Relaxed structures: LaNi2P2

In LaNi2P2, every P atom was replaced by Ge or Sn. Each began in the structure of LaNi2P2, and the atoms and the lattice relaxed within its symmetry.

LaNi2P2 (I4/mmm), relaxed in RPBE (GPAW):
{"group": "I4/mmm", "cell": {"a": 4.036, "c": 9.777}, "sites": [["La", "2a", 0, 0, 0], ["Ni", "4d", 0, 0.5, 0.25], ["P", "4e", 0, 0, 0.3683]]}

LaNi2Sn2 (I4/mmm), unstable to distortion according to a learned potential, relaxed in PBE (VASP):
{"group": "I4/mmm", "cell": {"a": 4.5, "c": 10.477}, "sites": [["La", "2a", 0, 0, 0], ["Ni", "4d", 0, 0.5, 0.25], ["Sn", "4e", 0, 0, 0.3611]]}

LaNi2Sn2 (I4/mmm), unstable to distortion according to a learned potential, relaxed in RPBE (GPAW):
{"group": "I4/mmm", "cell": {"a": 4.532, "c": 10.571}, "sites": [["La", "2a", 0, 0, 0], ["Ni", "4d", 0, 0.5, 0.25], ["Sn", "4e", 0, 0, 0.361]]}

LaNi2Ge2 (I4/mmm), held on the lattice of LaNi2P2, relaxed in PBE (VASP):
{"group": "I4/mmm", "cell": {"a": 4.01, "c": 9.653}, "sites": [["Ge", "4e", 0, 0, 0.3704], ["La", "2a", 0, 0, 0], ["Ni", "4d", 0, 0.5, 0.25]]}
